Relaxed structures: MoSeTe

Biaxial strain was applied to MoSeTe in the (0001) plane. Positive strain is tensile. Indices refer to the conventional cell of the ordered crystal (P-3m1). The atoms and the rest of the lattice relaxed, so that the only stress is the imposed one.

MoSeTe (P-3m1), relaxed in rev-vdW-DF2 (Quantum ESPRESSO):
{"group": "P-3m1", "cell": {"a": 3.421, "c": 13.616}, "sites": [["Mo", "2d", "1/3", "2/3", 0.766], ["Se", "2d", "1/3", "2/3", 0.1155], ["Te", "2d", "1/3", "2/3", 0.3715]]}

MoSeTe (P-3m1), +0.5% biaxial strain in the (0001) plane, relaxed in rev-vdW-DF2 (Quantum ESPRESSO):
{"group": "P-3m1", "cell": {"a": 3.438, "c": 13.583}, "sites": [["Mo", "2d", "1/3", "2/3", 0.7659], ["Se", "2d", "1/3", "2/3", 0.1157], ["Te", "2d", "1/3", "2/3", 0.3714]]}

MoSeTe (P-3m1), +1% biaxial strain in the (0001) plane, relaxed in rev-vdW-DF2 (Quantum ESPRESSO):
{"group": "P-3m1", "cell": {"a": 3.455, "c": 13.549}, "sites": [["Mo", "2d", "1/3", "2/3", 0.7659], ["Se", "2d", "1/3", "2/3", 0.1158], ["Te", "2d", "1/3", "2/3", 0.3713]]}

MoSeTe (P-3m1), +1.5% biaxial strain in the (0001) plane, relaxed in rev-vdW-DF2 (Quantum ESPRESSO):
{"group": "P-3m1", "cell": {"a": 3.472, "c": 13.517}, "sites": [["Mo", "2d", "1/3", "2/3", 0.7659], ["Se", "2d", "1/3", "2/3", 0.116], ["Te", "2d", "1/3", "2/3", 0.3711]]}

MoSeTe (P-3m1), +1.5% biaxial strain in the (0001) plane, other dimensions held, relaxed in rev-vdW-DF2 (Quantum ESPRESSO):
{"group": "P-3m1", "cell": {"a": 3.472, "c": 13.609}, "sites": [["Mo", "2d", "1/3", "2/3", 0.7659], ["Se", "2d", "1/3", "2/3", 0.1167], ["Te", "2d", "1/3", "2/3", 0.3702]]}
